In4NP2As (Cm)

The starting structure is that of InP (F-43m), with 1/4 of the P replaced by N and 1/4 of the P replaced by As in one ordered arrangement.

Our DFT code relaxed the cell in r2SCAN, with our DFT code's soft PAW datasets, plane waves to 500 eV, Gaussian smearing of 0.02 eV. A copy was also relaxed with PBEsol (our DFT code) and the machine-learned potential PET-MAD-S 1.6.

Computing times, on virtual CPUs of a shared AMD EPYC server
Method | k-points | One run
r2SCAN (our DFT code) | 7×7×4 | 86 s on 1 CPU
r2SCAN (VASP) | 7×7×4 | not given
PBEsol (our DFT code) | 7×7×4 | 64 s on 1 CPU
r2SCAN+rVV10 (our DFT code) | 7×7×4 | 52 s on 1 CPU
HSE06 (our DFT code) | 4×4×2 | 78 s on 1 CPU
PET-MAD-S 1.6 | n/a | under 1 s on 1 CPU
One run is the wall time to compute the 8-atom cell from scratch, at fixed geometry with those k-points, plus any analysis of its bands, orbitals and charges, which differs between methods. Semilocal runs correct the energies, forces and stresses of HSE06 (our DFT code) for a coarse k-mesh, and a single run's time leaves them out.

The formation energy's elemental references include orthorhombic P. The hardness isn't simulated, but is estimated as 0.151 times the shear modulus, by Teter's empirical rule. In tests on known covalent crystals, that was typically within 20% of the measured hardness, and at times 50% off. It leaves out the hardening of real samples by alloying, dopants and other defects.

The crystal is monoclinic (Cm). Its primitive cell in POSCAR format:
In4NP2As
1.0
6.7282 -2.0234 -0.0258
6.7282 2.0234 -0.0258
-1.2498 0 6.9031
N P As In
1 2 1 4
Direct
0.691 0.691 0.5655
0.1856 0.1856 0.0591
0.433 0.433 0.7959
0.9395 0.9395 0.3255
0.9936 0.9936 0.994
0.5264 0.5264 0.5135
0.2406 0.2406 0.7159
0.7403 0.7403 0.2806

Formation energy (eV/atom): r2SCAN gives −0.197, PBEsol gives −0.050, PET-MAD-S 1.6 gives −0.208
Volume per atom (Å³): r2SCAN gives 23.48, PBEsol gives 23.18, PET-MAD-S 1.6 gives 23.39
Bulk modulus (GPa): PBEsol gives 72, PET-MAD-S 1.6 gives 73
Vickers hardness estimate (GPa): PBEsol gives 4.6, PET-MAD-S 1.6 gives 5.0

It has no band gap in r2SCAN.

At 0 K, PBEsol finds no imaginary vibration at the zone centre.